AgSbO2 (P4mm)

AgSbO2 was built from CuBiO2 (P4mm; itself made from SnO by substitution) by replacing Bi by Sb, then replacing Cu by Ag.

How was it computed?
VASP relaxed the cell in PBE+D3(BJ), with PBE PAW potentials (O, Ag, Sb), a 520 eV cutoff, Gaussian smearing of 0.1 eV. That geometry also served for the hybrid HSE06 (VASP). A copy was also relaxed with r2SCAN+D3(BJ) (VASP).

Computing times, on virtual CPUs of a shared server
Method | k-points | One run
PBE+D3(BJ) (VASP) | 9×9×9 | 41 s on 1 CPU
r2SCAN+D3(BJ) (VASP) | 9×9×9 | 2.2 min on 2 CPUs
HSE06 (VASP) | 5×5×5 | 3.6 min on 4 CPUs
One run is the wall time to compute the 4-atom cell from scratch, at fixed geometry with those k-points, plus any analysis of its bands, orbitals and charges, which differs between methods.

A machine-learned potential finds that this structure, once disturbed, distorts and gains at least 93 meV per atom. The HSE06 k-mesh misses a band edge, which was reached by a step of 0.47 eV along the PBE+D3(BJ) bands.

Where are the atoms?
The crystal is tetragonal (P4mm). Its primitive cell in fractional coordinates:
a, b, c = 3.789, 3.789, 4.087 Å; α, β, γ = 90°, 90°, 90°
O 0.5 0 0.9682
O 0 0.5 0.9682
Ag 0 0 0.32
Sb 0.5 0.5 0.7436

What is known of its stability?
At 0 K, PBE+D3(BJ) finds it unstable against strain.

What does the calculation predict?
Property | PBE+D3(BJ) | HSE06 | r2SCAN+D3(BJ)
Band gap (eV) | 0.54 | 1.66 | 0.90
Formation energy (eV/atom) | −0.700 | n/a | −0.815
Volume per atom (Å³) | 14.67 | n/a | 14.68
Harmonic-mean electron mass (m_e) | 0.596 | n/a | 0.372
Harmonic-mean hole mass (m_e) | 0.64 | n/a | 0.76

In PBE+D3(BJ) the gap is indirect; the valence edge is mainly O p; the conduction edge is mainly Sb p and O p. In Quantum ESPRESSO, PBE+D3(BJ) gives a formation energy of −0.641 eV/atom.